Relaxed structures: ZnSiO3

Films of ZnSiO3 were cut with (001) or (100) faces. Each has the bulk's composition, and bare surfaces. Indices refer to the conventional cell of the ordered crystal (Pnma). The in-plane lattice was held at the bulk's, and all atoms relaxed.

ZnSiO3 (Pnma), relaxed in HSE06:
{"group": "Pnma", "cell": {"a": 4.907, "b": 6.978, "c": 4.807}, "sites": [["O", "4c", 0.0348, 0.75, 0.6], ["O", "8d", 0.2029, 0.5518, 0.198], ["Si", "4b", 0, 0, 0.5], ["Zn", "4c", 0.0367, 0.25, 0.9916]]}

ZnSiO3 (Pnma), relaxed in r2SCAN+rVV10:
{"group": "Pnma", "cell": {"a": 4.901, "b": 6.973, "c": 4.802}, "sites": [["O", "4c", 0.0355, 0.75, 0.6012], ["O", "8d", 0.2022, 0.5524, 0.1971], ["Si", "4b", 0, 0, 0.5], ["Zn", "4c", 0.0372, 0.25, 0.9915]]}

The (001) surface of ZnSiO3 (Pnma), 9.6 Å film, relaxed in HSE06:
40
Lattice="4.9068 0 0 0 6.9781 0 0 0 22.1196" pbc="T T F"
O 1.48 0.074 6.603
O 1.48 3.415 6.603
O 4.694 5.234 6.898
Zn 2.529 5.234 7.012
Zn 2.423 1.745 7.214
O 4.611 1.745 7.589
Si 0.137 3.61 7.575
Si 0.137 6.857 7.575
O 3.465 3.787 8.353
O 3.465 6.68 8.353
O 0.969 3.853 9.022
O 0.969 6.615 9.022
O 2.227 1.745 9.333
Si 2.502 0.018 9.82
Zn 0.172 1.745 9.824
Si 2.502 3.471 9.82
Zn 4.718 5.234 9.921
O 2.689 5.234 10.28
O 3.949 0.37 10.771
O 3.949 3.12 10.771
O 1.496 0.37 11.348
O 1.496 3.12 11.348
O 0.236 5.234 11.84
Zn 2.264 5.234 12.198
Si 0.048 0.018 12.3
Zn 2.625 1.745 12.296
Si 0.048 3.471 12.3
O 4.68 1.745 12.786
O 3.423 3.853 13.098
O 3.423 6.615 13.098
O 1.011 3.787 13.766
O 1.011 6.68 13.766
O 2.158 1.745 14.531
Si 2.591 3.61 14.545
Si 2.591 6.857 14.545
Zn 4.876 1.745 14.906
Zn 0.075 5.234 15.108
O 2.241 5.234 15.222
O 3.934 0.074 15.516
O 3.934 3.415 15.516

The (001) surface of ZnSiO3 (Pnma), 9.6 Å film, relaxed in PBEsol:
40
Lattice="4.9128 0 0 0 7.0022 0 0 0 22.1196" pbc="T T F"
O 1.496 0.082 6.597
O 1.496 3.419 6.597
O 4.709 5.252 6.87
Zn 2.532 5.252 7.035
Zn 2.427 1.751 7.222
O 4.597 1.751 7.595
Si 0.14 3.631 7.565
Si 0.14 6.873 7.565
O 3.464 3.816 8.347
O 3.464 6.687 8.347
O 0.968 3.878 9.027
O 0.968 6.626 9.027
O 2.215 1.751 9.321
Si 2.502 0.019 9.826
Zn 0.16 1.751 9.792
Si 2.502 3.482 9.826
Zn 4.719 5.252 9.914
O 2.702 5.252 10.293
O 3.963 0.381 10.763
O 3.963 3.12 10.763
O 1.507 0.381 11.356
O 1.507 3.12 11.356
O 0.246 5.252 11.827
Zn 2.262 5.252 12.206
Si 0.046 0.019 12.293
Zn 2.616 1.751 12.328
Si 0.046 3.482 12.293
O 4.672 1.751 12.798
O 3.425 3.878 13.092
O 3.425 6.626 13.092
O 1.008 3.816 13.772
O 1.008 6.687 13.772
O 2.14 1.751 14.524
Si 2.596 3.631 14.554
Si 2.596 6.873 14.554
Zn 4.883 1.751 14.898
Zn 0.076 5.252 15.085
O 2.252 5.252 15.25
O 3.952 0.082 15.523
O 3.952 3.419 15.523

The (001) surface of ZnSiO3 (Pnma), 9.6 Å film, relaxed in r2SCAN:
40
Lattice="4.9101 0 0 0 6.988 0 0 0 22.1196" pbc="T T F"
O 1.488 0.081 6.603
O 1.488 3.413 6.603
O 4.707 5.241 6.891
Zn 2.53 5.241 7.027
Zn 2.432 1.747 7.217
O 4.607 1.747 7.593
Si 0.139 3.618 7.569
Si 0.139 6.864 7.569
O 3.464 3.8 8.351
O 3.464 6.682 8.351
O 0.968 3.863 9.022
O 0.968 6.619 9.022
O 2.223 1.747 9.328
Si 2.501 0.018 9.82
Zn 0.169 1.747 9.819
Si 2.501 3.476 9.82
Zn 4.718 5.241 9.918
O 2.692 5.241 10.286
O 3.951 0.374 10.768
O 3.951 3.12 10.768
O 1.496 0.374 11.352
O 1.496 3.12 11.352
O 0.237 5.241 11.834
Zn 2.263 5.241 12.202
Si 0.046 0.018 12.3
Zn 2.624 1.747 12.3
Si 0.046 3.476 12.3
O 4.678 1.747 12.791
O 3.423 3.863 13.098
O 3.423 6.619 13.098
O 1.009 3.8 13.769
O 1.009 6.682 13.769
O 2.152 1.747 14.527
Si 2.594 3.618 14.55
Si 2.594 6.864 14.55
Zn 4.887 1.747 14.903
Zn 0.075 5.241 15.092
O 2.252 5.241 15.229
O 3.943 0.081 15.517
O 3.943 3.413 15.517

The (001) surface of ZnSiO3 (Pnma), 9.6 Å film, relaxed in r2SCAN+rVV10:
40
Lattice="4.9011 0 0 0 6.9729 0 0 0 22.1196" pbc="T T F"
O 1.489 0.081 6.608
O 1.489 3.405 6.608
O 4.698 5.23 6.892
Zn 2.523 5.23 7.036
Zn 2.432 1.743 7.225
O 4.597 1.743 7.597
Si 0.138 3.609 7.572
Si 0.138 6.85 7.572
O 3.457 3.794 8.357
O 3.457 6.665 8.357
O 0.965 3.855 9.025
O 0.965 6.605 9.025
O 2.22 1.743 9.33
Si 2.495 0.017 9.824
Zn 0.17 1.743 9.82
Si 2.495 3.469 9.824
Zn 4.706 5.23 9.916
O 2.684 5.23 10.29
O 3.945 0.375 10.769
O 3.945 3.112 10.769
O 1.495 0.375 11.35
O 1.495 3.112 11.35
O 0.234 5.23 11.83
Zn 2.256 5.23 12.204
Si 0.045 0.017 12.296
Zn 2.62 1.743 12.3
Si 0.045 3.469 12.296
O 4.67 1.743 12.79
O 3.415 3.855 13.095
O 3.415 6.605 13.095
O 1.007 3.794 13.763
O 1.007 6.665 13.763
O 2.147 1.743 14.522
Si 2.589 3.609 14.548
Si 2.589 6.85 14.548
Zn 4.883 1.743 14.895
Zn 0.072 5.23 15.084
O 2.247 5.23 15.228
O 3.94 0.081 15.512
O 3.94 3.405 15.512

The (100) surface of ZnSiO3 (Pnma), 9.8 Å film, relaxed in HSE06:
40
Lattice="6.9781 0 0 0 4.8074 0 0 0 22.3512" pbc="T T F"
O 3.602 1.109 6.513
O 6.865 1.109 6.513
Zn 5.234 0.072 6.765
Zn 1.745 0.179 7.281
O 5.234 2.937 7.26
Si 3.59 2.302 7.683
Si 6.878 2.302 7.683
O 1.745 2.078 7.771
O 0.276 3.877 8.324
O 3.213 3.877 8.324
O 3.89 1.434 9.069
O 6.577 1.434 9.069
Zn 1.745 2.349 9.849
O 5.234 4.26 9.881
Si 3.551 4.724 9.881
Si 6.916 4.724 9.881
O 1.745 0.382 10.006
Zn 5.234 2.312 10.312
O 0.34 3.306 10.881
O 3.149 3.306 10.881
O 3.829 0.902 11.47
O 6.638 0.902 11.47
Zn 1.745 4.716 12.039
O 5.234 2.786 12.346
O 1.745 1.857 12.471
Si 0.062 2.32 12.47
Si 3.427 2.32 12.47
Zn 5.234 4.753 12.502
O 0.401 3.838 13.282
O 3.088 3.838 13.282
O 3.766 1.473 14.028
O 6.702 1.473 14.028
O 5.234 4.482 14.58
Si 0.101 4.705 14.668
Si 3.389 4.705 14.668
O 1.745 0.533 15.091
Zn 5.234 2.582 15.07
Zn 1.745 2.475 15.586
O 0.113 3.513 15.838
O 3.376 3.513 15.838

The (100) surface of ZnSiO3 (Pnma), 9.8 Å film, relaxed in PBEsol:
40
Lattice="7.0022 0 0 0 4.8176 0 0 0 22.3512" pbc="T T F"
O 3.618 1.096 6.507
O 6.886 1.096 6.507
Zn 5.252 0.076 6.787
O 5.252 2.956 7.248
Zn 1.751 0.172 7.297
Si 3.604 2.307 7.672
Si 6.899 2.307 7.672
O 1.751 2.076 7.766
O 0.285 3.892 8.317
O 3.216 3.892 8.317
O 3.913 1.445 9.072
O 6.59 1.445 9.072
Zn 1.751 2.358 9.839
O 5.252 4.257 9.871
Si 3.565 4.737 9.883
Si 6.938 4.737 9.883
O 1.751 0.396 10.01
Zn 5.252 2.319 10.31
O 0.352 3.306 10.879
O 3.149 3.306 10.879
O 3.853 0.898 11.472
O 6.65 0.898 11.472
Zn 1.751 4.728 12.042
O 5.252 2.805 12.341
O 1.751 1.848 12.48
Si 0.064 2.328 12.469
Si 3.437 2.328 12.469
Zn 5.252 4.767 12.512
O 0.412 3.853 13.279
O 3.089 3.853 13.279
O 3.786 1.483 14.034
O 6.717 1.483 14.034
O 5.252 4.485 14.585
Si 0.103 4.716 14.679
Si 3.398 4.716 14.679
O 1.751 0.547 15.103
Zn 5.252 2.581 15.055
Zn 1.751 2.485 15.564
O 0.117 3.505 15.845
O 3.384 3.505 15.845

The (100) surface of ZnSiO3 (Pnma), 9.8 Å film, relaxed in r2SCAN:
40
Lattice="6.988 0 0 0 4.811 0 0 0 22.3512" pbc="T T F"
O 3.61 1.102 6.514
O 6.872 1.102 6.514
Zn 5.241 0.069 6.785
Zn 1.747 0.172 7.284
O 5.241 2.942 7.26
Si 3.595 2.303 7.678
Si 6.887 2.303 7.678
O 1.747 2.074 7.769
O 0.28 3.882 8.322
O 3.214 3.882 8.322
O 3.899 1.44 9.069
O 6.583 1.44 9.069
Zn 1.747 2.355 9.845
O 5.241 4.261 9.875
Si 3.557 4.73 9.88
Si 6.925 4.73 9.88
O 1.747 0.391 10.008
Zn 5.241 2.316 10.311
O 0.345 3.308 10.88
O 3.149 3.308 10.88
O 3.839 0.903 11.472
O 6.643 0.903 11.472
Zn 1.747 4.722 12.04
O 5.241 2.796 12.343
O 1.747 1.855 12.476
Si 0.063 2.325 12.471
Si 3.431 2.325 12.471
Zn 5.241 4.761 12.506
O 0.405 3.845 13.282
O 3.089 3.845 13.282
O 3.774 1.477 14.029
O 6.708 1.477 14.029
O 5.241 4.48 14.582
Si 0.101 4.709 14.673
Si 3.393 4.709 14.673
O 1.747 0.536 15.091
Zn 5.241 2.577 15.067
Zn 1.747 2.474 15.566
O 0.116 3.507 15.838
O 3.378 3.507 15.838

The (100) surface of ZnSiO3 (Pnma), 9.8 Å film, relaxed in r2SCAN+rVV10:
40
Lattice="6.9729 0 0 0 4.8022 0 0 0 22.3512" pbc="T T F"
O 3.6 1.097 6.519
O 6.859 1.097 6.519
Zn 5.23 0.068 6.802
Zn 1.743 0.17 7.286
O 5.23 2.935 7.265
Si 3.585 2.3 7.682
Si 6.874 2.3 7.682
O 1.743 2.071 7.775
O 0.28 3.878 8.326
O 3.206 3.878 8.326
O 3.891 1.439 9.072
O 6.568 1.439 9.072
Zn 1.743 2.352 9.847
O 5.23 4.252 9.875
Si 3.549 4.723 9.883
Si 6.911 4.723 9.883
O 1.743 0.39 10.011
Zn 5.23 2.312 10.311
O 0.344 3.3 10.881
O 3.142 3.3 10.881
O 3.831 0.899 11.47
O 6.628 0.899 11.47
Zn 1.743 4.713 12.04
O 5.23 2.791 12.341
O 1.743 1.851 12.476
Si 0.062 2.322 12.468
Si 3.424 2.322 12.468
Zn 5.23 4.753 12.505
O 0.405 3.84 13.279
O 3.082 3.84 13.279
O 3.767 1.476 14.025
O 6.692 1.476 14.025
O 5.23 4.472 14.576
Si 0.099 4.701 14.669
Si 3.388 4.701 14.669
O 1.743 0.534 15.086
Zn 5.23 2.571 15.065
Zn 1.743 2.469 15.549
O 0.114 3.498 15.832
O 3.373 3.498 15.832
